Relaxed structures: C3H9ISn

In C3H9ISn, every Sn atom was replaced by Ge or Pb. Each began in the structure of C3H9ISn, and the atoms and the lattice relaxed within its symmetry.

C3H9ISn (P21/m), relaxed in rVV10 (our DFT code):
{"group": "P2_1/m", "cell": {"a": 6.638, "b": 8.163, "c": 6.822, "beta": 92.31}, "sites": [["C", "2e", 0.225, 0.75, 0.3539], ["C", "4f", 0.2376, 0.5247, 0.8275], ["H", "2e", 0.0614, 0.75, 0.3254], ["H", "4f", 0.0749, 0.5084, 0.8405], ["H", "4f", 0.2911, 0.6393, 0.2926], ["H", "4f", 0.2994, 0.0781, 0.7463], ["H", "4f", 0.311, 0.5332, 0.9738], ["I", "2e", 0.2794, 0.25, 0.3272], ["Sn", "2e", 0.292, 0.75, 0.6686]]}

C3H9ISn (P21/m), relaxed in r2SCAN+D3(BJ) (GPAW):
{"group": "P2_1/m", "cell": {"a": 6.602, "b": 8.18, "c": 6.796, "beta": 93.83}, "sites": [["C", "2e", 0.2148, 0.75, 0.3612], ["C", "4f", 0.2408, 0.5299, 0.8295], ["H", "2e", 0.0505, 0.75, 0.3318], ["H", "4f", 0.0784, 0.511, 0.8395], ["H", "4f", 0.2788, 0.6406, 0.2984], ["H", "4f", 0.3044, 0.0732, 0.753], ["H", "4f", 0.3138, 0.5399, 0.9774], ["I", "2e", 0.2855, 0.25, 0.3272], ["Sn", "2e", 0.2914, 0.75, 0.6714]]}

C3H9IGe (P21/m), relaxed in rVV10 (our DFT code):
{"group": "P2_1/m", "cell": {"a": 6.558, "b": 8.118, "c": 6.741, "beta": 96.34}, "sites": [["C", "2e", 0.3866, 0.25, 0.1903], ["C", "4f", 0.1715, 0.5475, 0.7617], ["Ge", "2e", 0.3205, 0.75, 0.7075], ["H", "2e", 0.3709, 0.25, 0.0265], ["H", "4f", 0.0157, 0.5519, 0.6845], ["H", "4f", 0.1632, 0.5383, 0.9232], ["H", "4f", 0.2524, 0.0602, 0.7113], ["H", "4f", 0.3144, 0.1391, 0.2434], ["I", "2e", 0.3261, 0.75, 0.3157]]}

C3H9IPb (P21/m), relaxed in r2SCAN+D3(BJ) (GPAW):
{"group": "P2_1/m", "cell": {"a": 6.375, "b": 8.168, "c": 6.92, "beta": 91.7}, "sites": [["C", "2e", 0.2277, 0.75, 0.3463], ["C", "4f", 0.2384, 0.5176, 0.8321], ["H", "2e", 0.0626, 0.75, 0.3024], ["H", "4f", 0.0745, 0.0136, 0.8506], ["H", "4f", 0.3057, 0.6393, 0.2987], ["H", "4f", 0.3169, 0.0759, 0.7488], ["H", "4f", 0.3181, 0.5383, 0.971], ["I", "2e", 0.274, 0.25, 0.3305], ["Pb", "2e", 0.248, 0.75, 0.6667]]}

C3H9IGe (P21/m), held on the lattice of C3H9ISn, relaxed in rVV10 (our DFT code):
{"group": "P2_1/m", "cell": {"a": 6.642, "b": 8.161, "c": 6.822, "beta": 92.09}, "sites": [["C", "2e", 0.2148, 0.75, 0.3969], ["C", "4f", 0.2287, 0.5473, 0.8192], ["Ge", "2e", 0.2932, 0.75, 0.6782], ["H", "2e", 0.0497, 0.75, 0.3799], ["H", "4f", 0.0645, 0.5371, 0.8284], ["H", "4f", 0.2747, 0.6396, 0.3285], ["H", "4f", 0.2857, 0.0587, 0.7395], ["H", "4f", 0.2973, 0.5504, 0.9677], ["I", "2e", 0.309, 0.25, 0.3199]]}

C3H9IGe (P21/m), held on the lattice of C3H9ISn, relaxed in r2SCAN+D3(BJ) (GPAW):
{"group": "P2_1/m", "cell": {"a": 6.593, "b": 8.181, "c": 6.821, "beta": 93.42}, "sites": [["C", "2e", 0.206, 0.75, 0.4018], ["C", "4f", 0.2297, 0.5509, 0.8198], ["Ge", "2e", 0.2904, 0.75, 0.6797], ["H", "2e", 0.0404, 0.75, 0.3837], ["H", "4f", 0.0654, 0.5382, 0.8264], ["H", "4f", 0.2647, 0.6408, 0.3334], ["H", "4f", 0.2888, 0.0546, 0.7438], ["H", "4f", 0.2989, 0.5562, 0.9688], ["I", "2e", 0.3159, 0.25, 0.3186]]}
